MgHg3SO3 (P3m1)

This crystal was modelled from MgZn3O4 (P3m1; itself made from ZnO by substitution) by replacing Zn by Hg, then replacing 25% of the O by S in an ordered pattern.

How was it computed?
The geometry is from PBEsol (our DFT code, 420 eV cutoff) under symmetry constraints. Single-point runs followed with the hybrid PBE0 (VASP). Values from the machine-learned potential MACE-MPA-0 follow a separate relaxation.

Computing times, on virtual CPUs of a shared Intel Xeon (Granite Rapids) server
Method | k-points | One run
PBEsol (our DFT code) | 8×8×2 | 58 s on 1 CPU
PBE0 (VASP) | 4×4×1 | not given
MACE-MPA-0 | n/a | 4 s on 1 CPU
One run is the wall time to compute the 8-atom cell from scratch, at fixed geometry with those k-points, plus any analysis of its bands, orbitals and charges, which differs between methods.

Spin-orbit coupling is left out of the properties listed below, though the crystal holds Hg. The formation energy's elemental references include the S8 molecule. A review of the runs doubts the band gap from PBE0 (VASP), as the k-mesh, or the interpolation on it, may be too coarse.

What does the calculation predict?
Property | Method and value
Band gap (eV) | PBEsol gives 0.00, PBE0 gives 0.79
Formation energy (eV/atom) | PBEsol gives −0.579, MACE-MPA-0 gives −0.654
Volume per atom (Å³) | PBEsol gives 18.35, MACE-MPA-0 gives 19.45
Bulk modulus (GPa) | PBEsol gives 81

It has no band gap in PBEsol.

What is known of its stability?
At 0 K, PBEsol finds no imaginary vibration at the zone centre, though MACE-MPA-0 finds a vibration that is very soft or unstable.

Where are the atoms?
data_MgHg3SO3
_symmetry_space_group_name_H-M 'P3m1'
_symmetry_Int_Tables_number 156
_cell_length_a 3.785
_cell_length_b 3.785
_cell_length_c 11.829
_cell_angle_alpha 90
_cell_angle_beta 90
_cell_angle_gamma 120
loop_
_atom_site_label
_atom_site_fract_x
_atom_site_fract_y
_atom_site_fract_z
S1 0.6667 0.3333 0.4488
O1 0.3333 0.6667 0.1782
O2 0.6667 0.3333 0.9369
O3 0.3333 0.6667 0.6944
Mg1 0.3333 0.6667 0.5294
Hg1 0.6667 0.3333 0.2374
Hg2 0.3333 0.6667 0.9884
Hg3 0.6667 0.3333 0.747